Relaxed structures: WMoSi4

The outermost plane of Si on both faces of a (100) film of WMoSi4 was replaced by Al, Ge or As. The film has 12 atoms in its cell. They relaxed, at the in-plane lattice that an earlier step gave it.

A (100) film of WMoSi4, about 8 Å thick ({001} on the underlying tetragonal axes), relaxed in PBE (GPAW):
12
Lattice="3.2236 0 0 0 6.4468 0 0 0 19.5379" pbc="T T F"
Si 0 0.003 6.589
Si 0 3.221 6.591
Mo 1.612 1.61 7.828
W 1.612 4.837 7.838
Si 0 0.003 9.133
Si 0 3.22 9.134
Si 1.612 1.609 10.405
Si 1.612 4.838 10.404
Mo 0 0.002 11.71
W 0 3.222 11.699
Si 1.612 1.609 12.949
Si 1.612 4.838 12.947

A (100) film of WMoSi4, about 8 Å thick ({001} on the underlying tetragonal axes), with Al for the outermost Si, relaxed in PBE (GPAW):
12
Lattice="3.2236 0 0 0 6.4468 0 0 0 19.3467" pbc="T T F"
Al 0 0.02 6.361
Al 0 3.204 6.362
Mo 1.612 1.611 7.749
W 1.612 4.834 7.75
Si 0 0.012 8.996
Si 0 3.211 8.999
Si 1.612 4.847 10.348
Si 1.612 1.6 10.35
Mo 0 0.001 11.598
W 0 3.224 11.597
Al 1.612 1.592 12.985
Al 1.612 4.855 12.985

A (100) film of WMoSi4, about 8 Å thick ({001} on the underlying tetragonal axes), with Ge for the outermost Si, relaxed in PBE (GPAW):
12
Lattice="3.2236 0 0 0 6.4468 0 0 0 19.3467" pbc="T T F"
Ge 0 0.004 6.282
Ge 0 3.22 6.293
Mo 1.612 1.607 7.75
W 1.612 4.839 7.769
Si 0 0.011 8.998
Si 0 3.213 8.998
Si 1.612 1.601 10.348
Si 1.612 4.846 10.349
Mo 0 0.005 11.597
W 0 3.22 11.578
Ge 1.612 1.608 13.065
Ge 1.612 4.839 13.053

A (100) film of WMoSi4, about 8 Å thick ({001} on the underlying tetragonal axes), with As for the outermost Si, relaxed in PBE (GPAW):
12
Lattice="3.2236 0 0 0 6.4468 0 0 0 19.3467" pbc="T T F"
As 0 3.249 6.25
As 0 6.42 6.254
Mo 1.612 1.615 7.741
W 1.612 4.832 7.722
Si 0 0.009 9.015
Si 0 3.215 9.019
Si 1.612 1.603 10.332
Si 1.612 4.844 10.328
W 0 3.227 11.625
Mo 0 6.444 11.606
As 1.612 1.639 13.092
As 1.612 4.809 13.097
